Relaxed structures: K2AcScSe4

In K2AcScSe4, a fraction x of the K atoms was replaced by Ag. Every composition used one cell of 8 atoms with 2 of these sites, and the atoms and the lattice relaxed.

K2AcScSe4 (P2/m), relaxed in optB86b-vdW (VASP):
{"group": "P2/m", "cell": {"a": 7.414, "b": 4.268, "c": 7.972, "beta": 107.88}, "sites": [["Ac", "1g", 0.5, 0, 0.5], ["K", "1a", 0, 0, 0], ["K", "1e", 0.5, 0.5, 0], ["Sc", "1f", 0, 0.5, 0.5], ["Se", "2m", 0.2091, 0, 0.7019], ["Se", "2n", 0.2315, 0.5, 0.2854]]}

K2AcScSe4 (P2/m), relaxed in HSE06 (VASP):
{"group": "P2/m", "cell": {"a": 7.446, "b": 4.29, "c": 8.053, "beta": 107.88}, "sites": [["Ac", "1g", 0.5, 0, 0.5], ["K", "1a", 0, 0, 0], ["K", "1e", 0.5, 0.5, 0], ["Sc", "1f", 0, 0.5, 0.5], ["Se", "2m", 0.2083, 0, 0.6988], ["Se", "2n", 0.2324, 0.5, 0.2895]]}

KAgAcScSe4 (P2/m), unstable to distortion according to a learned potential, relaxed in PBEsol (our DFT code):
{"group": "P2/m", "cell": {"a": 7.251, "b": 4.175, "c": 7.463, "beta": 111.35}, "sites": [["Ac", "1g", 0.5, 0, 0.5], ["Ag", "1a", 0, 0, 0], ["K", "1e", 0.5, 0.5, 0], ["Sc", "1f", 0, 0.5, 0.5], ["Se", "2m", 0.2148, 0, 0.7143], ["Se", "2n", 0.2057, 0.5, 0.2538]]}

KAgAcScSe4 (P2/m), unstable to distortion according to a learned potential, relaxed in optB86b-vdW (VASP):
{"group": "P2/m", "cell": {"a": 7.296, "b": 4.213, "c": 7.511, "beta": 110.83}, "sites": [["Ac", "1g", 0.5, 0, 0.5], ["Ag", "1a", 0, 0, 0], ["K", "1e", 0.5, 0.5, 0], ["Sc", "1f", 0, 0.5, 0.5], ["Se", "2m", 0.214, 0, 0.7152], ["Se", "2n", 0.2098, 0.5, 0.2561]]}

KAgAcScSe4 (P2/m), unstable to distortion according to a learned potential, relaxed in r2SCAN+SOC (our DFT code):
{"group": "P2/m", "cell": {"a": 7.355, "b": 4.227, "c": 7.553, "beta": 110.6}, "sites": [["Ac", "1g", 0.5, 0, 0.5], ["Ag", "1a", 0, 0, 0], ["K", "1e", 0.5, 0.5, 0], ["Sc", "1f", 0, 0.5, 0.5], ["Se", "2m", 0.2137, 0, 0.7135], ["Se", "2n", 0.2118, 0.5, 0.2592]]}

KAgAcScSe4 (P2/m), unstable to distortion according to a learned potential, relaxed in HSE06 (VASP):
{"group": "P2/m", "cell": {"a": 7.348, "b": 4.223, "c": 7.602, "beta": 110.59}, "sites": [["Ac", "1g", 0.5, 0, 0.5], ["Ag", "1a", 0, 0, 0], ["K", "1e", 0.5, 0.5, 0], ["Sc", "1f", 0, 0.5, 0.5], ["Se", "2m", 0.2135, 0, 0.7113], ["Se", "2n", 0.2125, 0.5, 0.2619]]}

Ag2AcScSe4 (P2/m), unstable to distortion according to a learned potential, relaxed in PBEsol (our DFT code):
{"group": "P2/m", "cell": {"a": 6.816, "b": 4.189, "c": 7.39, "beta": 114.72}, "sites": [["Ac", "1g", 0.5, 0, 0.5], ["Ag", "1a", 0, 0, 0], ["Ag", "1f", 0, 0.5, 0.5], ["Sc", "1e", 0.5, 0.5, 0], ["Se", "2m", 0.2448, 0, 0.7582], ["Se", "2n", 0.2525, 0.5, 0.2016]]}

Ag2AcScSe4 (P2/m), unstable to distortion according to a learned potential, relaxed in r2SCAN+SOC (our DFT code):
{"group": "P2/m", "cell": {"a": 7.056, "b": 4.217, "c": 7.456, "beta": 114.37}, "sites": [["Ac", "1g", 0.5, 0, 0.5], ["Ag", "1a", 0, 0, 0], ["Ag", "1f", 0, 0.5, 0.5], ["Sc", "1e", 0.5, 0.5, 0], ["Se", "2m", 0.2525, 0, 0.7597], ["Se", "2n", 0.2569, 0.5, 0.2018]]}

Ag2AcScSe4 (P2/m), unstable to distortion according to a learned potential, relaxed in HSE06 (VASP):
{"group": "P2/m", "cell": {"a": 7.165, "b": 4.204, "c": 7.447, "beta": 114.85}, "sites": [["Ac", "1g", 0.5, 0, 0.5], ["Ag", "1a", 0, 0, 0], ["Ag", "1f", 0, 0.5, 0.5], ["Sc", "1e", 0.5, 0.5, 0], ["Se", "2m", 0.2568, 0, 0.7586], ["Se", "2n", 0.2597, 0.5, 0.1993]]}
